Magnetic moments of NaAg2CrF6 (P21/c)

The starting structure is that of Na3NiF6 (P21/c), with Ni replaced by Cr, and the Na on one of its sites replaced by Ag.

VASP relaxed the atoms and the lattice in PBE+U, with PBE PAW potentials (F, Na_pv, Cr_pv, Ag), a 520 eV cutoff, Gaussian smearing of 0.05 eV, U = 3.7 eV on Cr d and 5×4×3 k-points along the computed cell's own vectors. r2SCAN was run once at that geometry, with no U, from the same starting spins. Its potential for Cr has the 3p shell in the core. The spins are collinear and spin–orbit coupling is left out, so no moment has an orbital part. An atom's moment is the part within a sphere round it, so the atoms' moments needn't add up to the cell's. In a test, such moments on V to Ni lay typically 0.2 to 0.4 μB from measured ordered moments. In a test, a search of spin orders like the one below ended with antiparallel spins for three in four known antiferromagnets, and with parallel ones for seven in eight ferromagnets.

Computing times, on virtual CPUs of a shared server
Method | k-points | Work | Runs | Total CPU time
PBE+U (VASP) | 5×4×3 | 1 cell of 20 atoms, relaxed | 3 | 2.8 h
r2SCAN (VASP) | 5×4×3 | 1 cell of 20 atoms, fixed geometry | 1 | 4 h
A total includes any relaxation, mostly from another method's geometry, and further runs for band edges, spin states, other properties or references, whose cells and meshes can differ.

The PBE+U formation energy is against the pure elements, each relaxed by the same method but with no U on Cr. It includes the fitted corrections of Wang et al. (2021) that the Materials Project uses: −0.462 eV for each F and −1.999 eV for each Cr. In a test on known compounds, such values lay typically 0.05 eV per atom from measured enthalpies, and over 0.18 in one case of ten. It doesn't show whether the crystal is stable against other compounds.

The crystal is monoclinic, P21/c (No. 14), with a = 5.785 Å, b = 5.881 Å, c = 10.054 Å, β = 125.1°. These and the sites are of the conventional cell, and the computed one has 20 atoms.

Element | Site | Position | Spin moment in PBE+U (μB) | Spin moment in r2SCAN (μB)
F | 4e | 0.1206, 0.2301, 0.4407 | 0.00 | 0.01
F | 4e | 0.7760, 0.1878, 0.0465 | 0.00 | 0.01
F | 4e | 0.3253, 0.0386, 0.2260 | 0.00 | 0.01
Na | 2d | 1/2, 0, 1/2 | 0.00 | 0.00
Cr | 2a | 0, 0, 0 | 2.92 | 2.87
Ag | 4e | 0.2386, 0.4575, 0.2513 | 0.00 | 0.00

Property | Method and value
Net spin moment of the 20-atom cell | PBE+U gives 6.00 μB, r2SCAN gives 6.00 μB
Formation energy | PBE+U gives −2.346 eV/atom
Volume | PBE+U gives 14.00 Å³ per atom

In PBE+U the state given has parallel spins, and a gap at the computed k-points. Its spins started with sizes of 4 μB on Cr. The crystal was first relaxed from a start with parallel spins, and one other pattern of signs was then tried at that geometry. The first state is the one given. The other had antiparallel spins that cancel, and lay within 1 meV per atom of Cr of it, above or below. So small a difference leaves the true order open. The relaxation kept the symmetry of the atoms and their starting spins. Any distortions of under 0.02 Å were then averaged out.